Relaxed structures: HfTaTe4

Biaxial strain was applied to a sheet of HfTaTe4 in its plane. Positive strain is tensile. Only the atoms relaxed in the strained cells.

A sheet of HfTaTe4, relaxed in PBE (GPAW):
6
Lattice="3.8187 0 0 0 6.6298 0 0 0 16.6555" pbc="T T F"
Te 0 2.248 6.54
Te 1.909 5.485 6.511
Hf 0 0 8.328
Ta 1.909 3.315 8.328
Te 1.909 1.145 10.144
Te 0 4.382 10.116

A sheet of HfTaTe4, +1% biaxial strain in its plane, relaxed in PBE (GPAW):
6
Lattice="3.8571 0 0 0 6.6964 0 0 0 16.6555" pbc="T T F"
Te 1.929 5.538 6.528
Te 0 2.272 6.556
Hf 0 0 8.328
Ta 1.929 3.348 8.328
Te 1.929 1.158 10.127
Te 0 4.424 10.1

A sheet of HfTaTe4, +2% biaxial strain in its plane, relaxed in PBE (GPAW):
6
Lattice="3.8953 0 0 0 6.7627 0 0 0 16.6555" pbc="T T F"
Te 1.948 5.591 6.544
Te 0 2.296 6.571
Hf 0 0 8.328
Ta 1.948 3.381 8.328
Te 1.948 1.172 10.111
Te 0 4.466 10.084

A sheet of HfTaTe4, +3% biaxial strain in its plane, relaxed in PBE (GPAW):
6
Lattice="3.9335 0 0 0 6.829 0 0 0 16.6555" pbc="T T F"
Te 0 2.321 6.587
Te 1.967 5.643 6.561
Hf 0 0 8.328
Ta 1.967 3.414 8.328
Te 1.967 1.185 10.095
Te 0 4.508 10.068
